Relaxed structures: TaMo3

In TaMo3, every Ta atom was replaced by Ti or Nb. Each began in the structure of TaMo3, and the atoms and the lattice relaxed within its symmetry.

TaMo3 (P4/mmm), relaxed in r2SCAN (VASP):
{"group": "P4/mmm", "cell": {"a": 3.185, "c": 6.388}, "sites": [["Mo", "1d", 0.5, 0.5, 0.5], ["Mo", "2g", 0, 0, 0.2559], ["Ta", "1c", 0.5, 0.5, 0]]}

TaMo3 (P4/mmm), relaxed in LDA (ABINIT):
{"group": "P4/mmm", "cell": {"a": 3.141, "c": 6.293}, "sites": [["Mo", "1d", 0.5, 0.5, 0.5], ["Mo", "2g", 0, 0, 0.2547], ["Ta", "1c", 0.5, 0.5, 0]]}

TaMo3 (P4/mmm), relaxed in TM (VASP):
{"group": "P4/mmm", "cell": {"a": 3.178, "c": 6.373}, "sites": [["Mo", "1d", 0.5, 0.5, 0.5], ["Mo", "2g", 0, 0, 0.2556], ["Ta", "1c", 0.5, 0.5, 0]]}

TiMo3 (P4/mmm), relaxed in r2SCAN (VASP):
{"group": "P4/mmm", "cell": {"a": 3.145, "c": 6.331}, "sites": [["Mo", "1d", 0.5, 0.5, 0.5], ["Mo", "2g", 0, 0, 0.2546], ["Ti", "1c", 0.5, 0.5, 0]]}

TiMo3 (P4/mmm), relaxed in LDA (ABINIT):
{"group": "P4/mmm", "cell": {"a": 3.101, "c": 6.222}, "sites": [["Mo", "1d", 0.5, 0.5, 0.5], ["Mo", "2g", 0, 0, 0.2523], ["Ti", "1c", 0.5, 0.5, 0]]}

NbMo3 (P4/mmm), relaxed in r2SCAN (VASP):
{"group": "P4/mmm", "cell": {"a": 3.186, "c": 6.385}, "sites": [["Mo", "1d", 0.5, 0.5, 0.5], ["Mo", "2g", 0, 0, 0.2555], ["Nb", "1c", 0.5, 0.5, 0]]}

NbMo3 (P4/mmm), relaxed in PBEsol (VASP):
{"group": "P4/mmm", "cell": {"a": 3.161, "c": 6.334}, "sites": [["Mo", "1d", 0.5, 0.5, 0.5], ["Mo", "2g", 0, 0, 0.255], ["Nb", "1c", 0.5, 0.5, 0]]}

NbMo3 (P4/mmm), relaxed in LDA (ABINIT):
{"group": "P4/mmm", "cell": {"a": 3.143, "c": 6.297}, "sites": [["Mo", "1d", 0.5, 0.5, 0.5], ["Mo", "2g", 0, 0, 0.2549], ["Nb", "1c", 0.5, 0.5, 0]]}

NbMo3 (P4/mmm), relaxed in TM (VASP):
{"group": "P4/mmm", "cell": {"a": 3.178, "c": 6.37}, "sites": [["Mo", "1d", 0.5, 0.5, 0.5], ["Mo", "2g", 0, 0, 0.2552], ["Nb", "1c", 0.5, 0.5, 0]]}
